Computed properties of Hf2PtSi2 (P4/mbm)

The starting structure is a calculated one from the Alexandria database (agm003017873).

r2SCAN: meta-GGA DFT (our DFT code), gave the structure
PBEsol: plane-wave DFT (our DFT code), relaxed for itself
PET-OMat-S: machine-learned potential, relaxed for itself

Computing times, on virtual CPUs of a shared AMD EPYC server
Method | k-points | One run
r2SCAN (our DFT code) | 6×6×9 | 75 s on 1 CPU
r2SCAN (VASP) | 6×6×9 | not given
PBEsol (our DFT code) | 6×6×9 | 49 s on 1 CPU
r2SCAN+SOC (our DFT code) | 6×6×9 | 1.7 min on 2 CPUs
HSE06 (our DFT code) | 6×6×9 | 66 s on 12 CPUs
PET-OMat-S | n/a | under 1 s on 1 CPU
One run is the wall time to compute the 10-atom cell from scratch, at fixed geometry with those k-points, plus any analysis of its bands, orbitals and charges, which differs between methods.

The density of states is a broadened average over interpolated bands, and can be 20% or more from the value at the Fermi level itself.

Tetragonal, P4/mbm (No. 127), with a = 6.344 Å, c = 4.056 Å
Si 4h (0.130, 0.370, 1/2)
Hf 4g (0.329, 0.171, 0)
Pt 2b (0, 0, 1/2)

At 0 K, PBEsol finds no imaginary vibration at the zone centre.

Property | Method and value
Formation energy (eV/atom) | r2SCAN gives −0.993, PBEsol gives −1.014, PET-OMat-S gives −0.943
Volume per atom (Å³) | r2SCAN gives 16.33, PBEsol gives 16.12, PET-OMat-S gives 16.55
Bulk modulus (GPa) | PBEsol gives 186, PET-OMat-S gives 163
Density of states at E_F (states/eV per atom) | r2SCAN gives 0.38, PBEsol gives 0.42
Shear modulus (GPa) | PBEsol gives 97, PET-OMat-S gives 84
Debye temperature from elasticity (K) | PBEsol gives 365, PET-OMat-S gives 341
Highest phonon at Γ (cm⁻¹) | PBEsol gives 464, PET-OMat-S gives 455

It has no band gap in r2SCAN, and the states at the Fermi level are mainly Hf d. It has none in HSE06 either.